Relaxed structures: La4CoBiSb

A uniaxial stress strained La4CoBiSb along [100]. Positive strain is tensile. Indices refer to the conventional cell of the ordered crystal (Amm2). The atoms and the rest of the lattice relaxed, so that the only stress is the imposed one.

La4CoBiSb (Amm2), relaxed in r2SCAN:
{"group": "Amm2", "cell": {"a": 4.837, "b": 5.192, "c": 16.938}, "sites": [["Bi", "2b", 0.5, 0, 0.8494], ["Co", "2a", 0, 0, 0.5], ["La", "2a", 0, 0, 0.0014], ["La", "2a", 0, 0, 0.3252], ["La", "2a", 0, 0, 0.6734], ["La", "2b", 0.5, 0, 0.5017], ["Sb", "2b", 0.5, 0, 0.1489]]}

La4CoBiSb (Amm2), relaxed in r2SCAN+rVV10:
{"group": "Amm2", "cell": {"a": 4.812, "b": 5.164, "c": 16.773}, "sites": [["Bi", "2b", 0.5, 0, 0.8491], ["Co", "2a", 0, 0, 0.4998], ["La", "2a", 0, 0, 0.0013], ["La", "2a", 0, 0, 0.324], ["La", "2a", 0, 0, 0.6744], ["La", "2b", 0.5, 0, 0.5017], ["Sb", "2b", 0.5, 0, 0.1497]]}

La4CoBiSb (Amm2), -1.5% uniaxial strain along [100], relaxed in r2SCAN:
{"group": "Amm2", "cell": {"a": 4.764, "b": 5.217, "c": 16.963}, "sites": [["Bi", "2b", 0.5, 0, 0.849], ["Co", "2a", 0, 0, 0.4998], ["La", "2a", 0, 0, 0.0013], ["La", "2a", 0, 0, 0.3246], ["La", "2a", 0, 0, 0.6737], ["La", "2b", 0.5, 0, 0.5019], ["Sb", "2b", 0.5, 0, 0.1497]]}

La4CoBiSb (Amm2), -1.5% uniaxial strain along [100], relaxed in PBEsol:
{"group": "Amm2", "cell": {"a": 4.723, "b": 5.145, "c": 16.479}, "sites": [["Bi", "2b", 0.5, 0, 0.848], ["Co", "2a", 0, 0, 0.4992], ["La", "2a", 0, 0, 0.0016], ["La", "2a", 0, 0, 0.3219], ["La", "2a", 0, 0, 0.6759], ["La", "2b", 0.5, 0, 0.5024], ["Sb", "2b", 0.5, 0, 0.1511]]}

La4CoBiSb (Amm2), -1.5% uniaxial strain along [100], relaxed in r2SCAN+rVV10:
{"group": "Amm2", "cell": {"a": 4.739, "b": 5.192, "c": 16.801}, "sites": [["Bi", "2b", 0.5, 0, 0.8487], ["Co", "2a", 0, 0, 0.4996], ["La", "2a", 0, 0, 0.0012], ["La", "2a", 0, 0, 0.3235], ["La", "2a", 0, 0, 0.6747], ["La", "2b", 0.5, 0, 0.5021], ["Sb", "2b", 0.5, 0, 0.1503]]}

La4CoBiSb (Amm2), -1.5% uniaxial strain along [100], relaxed in HSE06:
{"group": "Amm2", "cell": {"a": 4.741, "b": 5.226, "c": 16.877}, "sites": [["Bi", "2b", 0.5, 0, 0.8486], ["Co", "2a", 0, 0, 0.4992], ["La", "2a", 0, 0, 0.0011], ["La", "2a", 0, 0, 0.3243], ["La", "2a", 0, 0, 0.6738], ["La", "2b", 0.5, 0, 0.5029], ["Sb", "2b", 0.5, 0, 0.1501]]}

La4CoBiSb (Amm2), +1.5% uniaxial strain along [100], relaxed in r2SCAN:
{"group": "Amm2", "cell": {"a": 4.91, "b": 5.166, "c": 16.917}, "sites": [["Bi", "2b", 0.5, 0, 0.8498], ["Co", "2a", 0, 0, 0.5001], ["La", "2a", 0, 0, 0.0014], ["La", "2a", 0, 0, 0.3258], ["La", "2a", 0, 0, 0.6731], ["La", "2b", 0.5, 0, 0.5016], ["Sb", "2b", 0.5, 0, 0.1482]]}

La4CoBiSb (Amm2), +1.5% uniaxial strain along [100], relaxed in PBEsol:
{"group": "Amm2", "cell": {"a": 4.867, "b": 5.09, "c": 16.411}, "sites": [["Bi", "2b", 0.5, 0, 0.8485], ["Co", "2a", 0, 0, 0.4997], ["La", "2a", 0, 0, 0.0018], ["La", "2a", 0, 0, 0.3226], ["La", "2a", 0, 0, 0.6756], ["La", "2b", 0.5, 0, 0.5017], ["Sb", "2b", 0.5, 0, 0.1501]]}

La4CoBiSb (Amm2), +1.5% uniaxial strain along [100], relaxed in r2SCAN+rVV10:
{"group": "Amm2", "cell": {"a": 4.884, "b": 5.139, "c": 16.745}, "sites": [["Bi", "2b", 0.5, 0, 0.8494], ["Co", "2a", 0, 0, 0.4999], ["La", "2a", 0, 0, 0.0014], ["La", "2a", 0, 0, 0.3244], ["La", "2a", 0, 0, 0.6742], ["La", "2b", 0.5, 0, 0.5015], ["Sb", "2b", 0.5, 0, 0.1491]]}

La4CoBiSb (Amm2), +1.5% uniaxial strain along [100], relaxed in HSE06:
{"group": "Amm2", "cell": {"a": 4.886, "b": 5.148, "c": 16.908}, "sites": [["Bi", "2b", 0.5, 0, 0.8496], ["Co", "2a", 0, 0, 0.4999], ["La", "2a", 0, 0, 0.0015], ["La", "2a", 0, 0, 0.3262], ["La", "2a", 0, 0, 0.6726], ["La", "2b", 0.5, 0, 0.5016], ["Sb", "2b", 0.5, 0, 0.1486]]}

La4CoBiSb (Amm2), +3% uniaxial strain along [100], relaxed in r2SCAN:
{"group": "Amm2", "cell": {"a": 4.982, "b": 5.139, "c": 16.907}, "sites": [["Bi", "2b", 0.5, 0, 0.8502], ["Co", "2a", 0, 0, 0.5001], ["La", "2a", 0, 0, 0.0015], ["La", "2a", 0, 0, 0.3265], ["La", "2a", 0, 0, 0.6727], ["La", "2b", 0.5, 0, 0.5015], ["Sb", "2b", 0.5, 0, 0.1475]]}

La4CoBiSb (Amm2), +3% uniaxial strain along [100], relaxed in PBEsol:
{"group": "Amm2", "cell": {"a": 4.939, "b": 5.065, "c": 16.376}, "sites": [["Bi", "2b", 0.5, 0, 0.8487], ["Co", "2a", 0, 0, 0.4998], ["La", "2a", 0, 0, 0.0018], ["La", "2a", 0, 0, 0.323], ["La", "2a", 0, 0, 0.6754], ["La", "2b", 0.5, 0, 0.5016], ["Sb", "2b", 0.5, 0, 0.1497]]}

La4CoBiSb (Amm2), +3% uniaxial strain along [100], relaxed in r2SCAN+rVV10:
{"group": "Amm2", "cell": {"a": 4.956, "b": 5.113, "c": 16.723}, "sites": [["Bi", "2b", 0.5, 0, 0.8498], ["Co", "2a", 0, 0, 0.5], ["La", "2a", 0, 0, 0.0014], ["La", "2a", 0, 0, 0.3249], ["La", "2a", 0, 0, 0.6739], ["La", "2b", 0.5, 0, 0.5015], ["Sb", "2b", 0.5, 0, 0.1485]]}

La4CoBiSb (Amm2), +3% uniaxial strain along [100], relaxed in HSE06:
{"group": "Amm2", "cell": {"a": 4.958, "b": 5.11, "c": 16.94}, "sites": [["Bi", "2b", 0.5, 0, 0.8501], ["Co", "2a", 0, 0, 0.5001], ["La", "2a", 0, 0, 0.0015], ["La", "2a", 0, 0, 0.3273], ["La", "2a", 0, 0, 0.6719], ["La", "2b", 0.5, 0, 0.5015], ["Sb", "2b", 0.5, 0, 0.1476]]}

La4CoBiSb (Amm2), +3% uniaxial strain along [100], other dimensions held, relaxed in r2SCAN:
{"group": "Amm2", "cell": {"a": 4.982, "b": 5.192, "c": 16.938}, "sites": [["Bi", "2b", 0.5, 0, 0.8504], ["Co", "2a", 0, 0, 0.5], ["La", "2a", 0, 0, 0.0017], ["La", "2a", 0, 0, 0.3269], ["La", "2a", 0, 0, 0.6724], ["La", "2b", 0.5, 0, 0.5015], ["Sb", "2b", 0.5, 0, 0.1471]]}

La4CoBiSb (Amm2), +3% uniaxial strain along [100], other dimensions held, relaxed in PBEsol:
{"group": "Amm2", "cell": {"a": 4.939, "b": 5.116, "c": 16.445}, "sites": [["Bi", "2b", 0.5, 0, 0.8489], ["Co", "2a", 0, 0, 0.4999], ["La", "2a", 0, 0, 0.0018], ["La", "2a", 0, 0, 0.3236], ["La", "2a", 0, 0, 0.6749], ["La", "2b", 0.5, 0, 0.5017], ["Sb", "2b", 0.5, 0, 0.1492]]}

La4CoBiSb (Amm2), +3% uniaxial strain along [100], other dimensions held, relaxed in r2SCAN+rVV10:
{"group": "Amm2", "cell": {"a": 4.956, "b": 5.165, "c": 16.771}, "sites": [["Bi", "2b", 0.5, 0, 0.8499], ["Co", "2a", 0, 0, 0.5], ["La", "2a", 0, 0, 0.0015], ["La", "2a", 0, 0, 0.3254], ["La", "2a", 0, 0, 0.6735], ["La", "2b", 0.5, 0, 0.5015], ["Sb", "2b", 0.5, 0, 0.1481]]}

La4CoBiSb (Amm2), +3% uniaxial strain along [100], other dimensions held, relaxed in HSE06:
{"group": "Amm2", "cell": {"a": 4.958, "b": 5.186, "c": 16.891}, "sites": [["Bi", "2b", 0.5, 0, 0.85], ["Co", "2a", 0, 0, 0.5001], ["La", "2a", 0, 0, 0.0016], ["La", "2a", 0, 0, 0.3271], ["La", "2a", 0, 0, 0.6721], ["La", "2b", 0.5, 0, 0.5015], ["Sb", "2b", 0.5, 0, 0.1476]]}
